Relaxed structures: Sc2In2AlN5

A uniaxial stress strained Sc2In2AlN5 along [001]. Positive strain is tensile. The atoms and the rest of the lattice relaxed, so that the only stress is the imposed one.

Sc2In2AlN5 (I4mm), +0.8% uniaxial strain along [001], relaxed in PBE (Quantum ESPRESSO):
{"group": "I4mm", "cell": {"a": 3.2, "c": 22.785}, "sites": [["Al", "2a", 0, 0, 0.603], ["In", "2a", 0, 0, 0.0056], ["In", "2a", 0, 0, 0.3981], ["N", "2a", 0, 0, 0.1034], ["N", "2a", 0, 0, 0.2944], ["N", "2a", 0, 0, 0.5124], ["N", "2a", 0, 0, 0.6951], ["N", "2a", 0, 0, 0.8998], ["Sc", "2a", 0, 0, 0.1946], ["Sc", "2a", 0, 0, 0.7937]]}

Sc2In2AlN5 (I4mm), +1.6% uniaxial strain along [001], relaxed in PBE (Quantum ESPRESSO):
{"group": "I4mm", "cell": {"a": 3.193, "c": 22.966}, "sites": [["Al", "2a", 0, 0, 0.6029], ["In", "2a", 0, 0, 0.0059], ["In", "2a", 0, 0, 0.3975], ["N", "2a", 0, 0, 0.1036], ["N", "2a", 0, 0, 0.2942], ["N", "2a", 0, 0, 0.5132], ["N", "2a", 0, 0, 0.6952], ["N", "2a", 0, 0, 0.8999], ["Sc", "2a", 0, 0, 0.1943], ["Sc", "2a", 0, 0, 0.7932]]}

Sc2In2AlN5 (I4mm), +2.4% uniaxial strain along [001], relaxed in PBE (Quantum ESPRESSO):
{"group": "I4mm", "cell": {"a": 3.186, "c": 23.146}, "sites": [["Al", "2a", 0, 0, 0.6029], ["In", "2a", 0, 0, 0.0061], ["In", "2a", 0, 0, 0.3968], ["N", "2a", 0, 0, 0.1039], ["N", "2a", 0, 0, 0.2941], ["N", "2a", 0, 0, 0.514], ["N", "2a", 0, 0, 0.6954], ["N", "2a", 0, 0, 0.9001], ["Sc", "2a", 0, 0, 0.1941], ["Sc", "2a", 0, 0, 0.7925]]}

Sc2In2AlN5 (I4mm), +2.4% uniaxial strain along [001], other dimensions held, relaxed in PBE (Quantum ESPRESSO):
{"group": "I4mm", "cell": {"a": 3.207, "c": 23.146}, "sites": [["Al", "2a", 0, 0, 0.603], ["In", "2a", 0, 0, 0.0063], ["In", "2a", 0, 0, 0.3969], ["N", "2a", 0, 0, 0.1039], ["N", "2a", 0, 0, 0.294], ["N", "2a", 0, 0, 0.5141], ["N", "2a", 0, 0, 0.6953], ["N", "2a", 0, 0, 0.9001], ["Sc", "2a", 0, 0, 0.194], ["Sc", "2a", 0, 0, 0.7925]]}
